Relaxed structures: CaZnFe4O8

A uniaxial stress strained CaZnFe4O8 along [1-100]. Positive strain is tensile. The atoms and the rest of the lattice relaxed, so that the only stress is the imposed one.

CaZnFe4O8 (R3m), -1.5% uniaxial strain along [1-100], spin-polarized, relaxed in PBE (VASP) (doubtful: the cells may differ in a second way, such as a distortion that only some of them made, so their differences needn't come from the stated change):
{"group": "Cm", "cell": {"a": 10.143, "b": 6.007, "c": 6.21, "beta": 123.61}, "sites": [["Ca", "2a", 0.1276, 0.5, 0.8775], ["Fe", "2a", 0.1211, 0.5, 0.3694], ["Fe", "2a", 0.2425, 0, 0.7309], ["Fe", "4b", 0.3757, 0.2515, 0.3785], ["O", "2a", 0.3631, 0, 0.5769], ["O", "2a", 0.3702, 0.5, 0.6247], ["O", "2a", 0.372, 0, 0.1012], ["O", "2a", 0.3866, 0.5, 0.1859], ["O", "4b", 0.107, 0.2528, 0.5837], ["O", "4b", 0.1479, 0.2617, 0.1728], ["Zn", "2a", 0.0059, 0, 0.0135]]}

CaZnFe4O8 (R3m), -3% uniaxial strain along [1-100], spin-polarized, relaxed in PBE (VASP) (doubtful: the cells may differ in a second way, such as a distortion that only some of them made, so their differences needn't come from the stated change):
{"group": "Cm", "cell": {"a": 9.989, "b": 6.045, "c": 6.202, "beta": 123.19}, "sites": [["Ca", "2a", 0.3717, 0, 0.1223], ["Fe", "2a", 0.2582, 0.5, 0.2682], ["Fe", "2a", 0.3805, 0, 0.6324], ["Fe", "4b", 0.1241, 0.2475, 0.6204], ["O", "2a", 0.1115, 0, 0.8106], ["O", "2a", 0.128, 0.5, 0.8999], ["O", "2a", 0.1303, 0, 0.3749], ["O", "2a", 0.138, 0.5, 0.4261], ["O", "4b", 0.3528, 0.2381, 0.8289], ["O", "4b", 0.3927, 0.2475, 0.4147], ["Zn", "2a", 0.4929, 0.5, 0.9876]]}

CaZnFe4O8 (R3m), -4.5% uniaxial strain along [1-100], spin-polarized, relaxed in PBE (VASP) (doubtful: the cells may differ in a second way, such as a distortion that only some of them made, so their differences needn't come from the stated change):
{"group": "Cm", "cell": {"a": 9.834, "b": 6.082, "c": 6.192, "beta": 122.73}, "sites": [["Ca", "2a", 0.371, 0, 0.1222], ["Fe", "2a", 0.2589, 0.5, 0.2673], ["Fe", "2a", 0.3818, 0, 0.6335], ["Fe", "4b", 0.124, 0.2465, 0.6194], ["O", "2a", 0.1097, 0, 0.8075], ["O", "2a", 0.1286, 0.5, 0.9017], ["O", "2a", 0.1302, 0, 0.374], ["O", "2a", 0.139, 0.5, 0.4294], ["O", "4b", 0.3534, 0.2376, 0.8302], ["O", "4b", 0.3923, 0.2475, 0.4133], ["Zn", "2a", 0.4914, 0.5, 0.9886]]}

CaZnFe4O8 (R3m), -4.5% uniaxial strain along [1-100], other dimensions held, spin-polarized, relaxed in PBE (VASP) (doubtful: the cells may differ in a second way, such as a distortion that only some of them made, so their differences needn't come from the stated change):
{"group": "Cm", "cell": {"a": 9.834, "b": 5.945, "c": 6.114, "beta": 122.42}, "sites": [["Ca", "2a", 0.3721, 0, 0.1218], ["Fe", "2a", 0.2578, 0.5, 0.2645], ["Fe", "2a", 0.3797, 0, 0.6293], ["Fe", "4b", 0.1243, 0.2484, 0.6216], ["O", "2a", 0.1118, 0, 0.813], ["O", "2a", 0.1275, 0.5, 0.9], ["O", "2a", 0.1309, 0, 0.3731], ["O", "2a", 0.1375, 0.5, 0.4267], ["O", "4b", 0.3516, 0.2402, 0.8275], ["O", "4b", 0.3938, 0.2484, 0.4154], ["Zn", "2a", 0.4933, 0.5, 0.9926]]}
